Crystal record: NbMoCN (Pmm2)

This crystal was derived from WMoCN (Pmm2; itself made from WN by substitution) by replacing W by Nb.

VASP relaxed the cell in PBE, with PBE PAW potentials (C, N, Nb_sv, Mo_sv), a 520 eV cutoff, Gaussian smearing of 0.1 eV. That geometry also served for LDA (GPAW) and all-electron PBEsol (FLEUR). A copy was also relaxed with the machine-learned potential MACE-MPA-0.

Computing times, on virtual CPUs of a shared server
Method | k-points | One run
PBE (VASP) | 13×14×8 | not given
LDA (GPAW) | 13×14×8 | 3.9 min on 4 CPUs
PBEsol (FLEUR) | 13×14×8 | not given
r2SCAN (Quantum ESPRESSO) | 13×14×8 | not given
MACE-MPA-0 | n/a | under 1 s on 1 CPU
One run is the wall time to compute the 4-atom cell from scratch, at fixed geometry with those k-points, plus any analysis of its bands, orbitals and charges, which differs between methods.

The density of states is a broadened average over interpolated bands, and can be 20% or more from the value at the Fermi level itself. The formation energy's elemental references include diamond-cubic C. The Fermi velocity is from interpolated bands, which at times puts it 10 to 20% too low.

The crystal is orthorhombic, Pmm2 (No. 25), with a = 2.848 Å, b = 2.948 Å, c = 5.093 Å. Its sites are C 1b (0, 1/2, 0.664); N 1a (0, 0, 0.167); Mo 1c (1/2, 0, 0.501); Nb 1d (1/2, 1/2, 0.001).

Property | Method and value
Formation energy (eV/atom) | PBE gives −0.647, MACE-MPA-0 gives −0.488
Volume per atom (Å³) | PBE gives 10.69, MACE-MPA-0 gives 10.64
Bulk modulus (GPa) | MACE-MPA-0 gives 347
Density of states at E_F (states/eV per atom) | PBE gives 0.15, LDA gives 0.15, PBEsol gives 0.15
Mean Fermi velocity (10⁵ m/s) | LDA gives 3.7, PBEsol gives 3.8

It has no band gap in PBE, and the states at the Fermi level are mainly Mo d and Nb d.

At 0 K, MACE-MPA-0 finds no imaginary vibration in a supercell of 32 atoms.